Relaxed structures: Ti4Ag3AuZn8

In Ti4Ag3AuZn8, every Zn atom was replaced by Ga, Cd or Hg. Each began in the structure of Ti4Ag3AuZn8, and the atoms and the lattice relaxed within its symmetry.

Ti4Ag3AuCd8 (I4/mmm), held on the lattice of Ti4Ag3AuZn8, relaxed in PBEsol (VASP):
{"group": "I4/mmm", "cell": {"a": 7.961, "c": 7.712}, "sites": [["Ag", "2a", 0, 0, 0], ["Ag", "4c", 0, 0.5, 0], ["Au", "2b", 0, 0, 0.5], ["Cd", "16n", 0, 0.2508, 0.2452], ["Ti", "8h", 0.2452, 0.2452, 0.5]]}
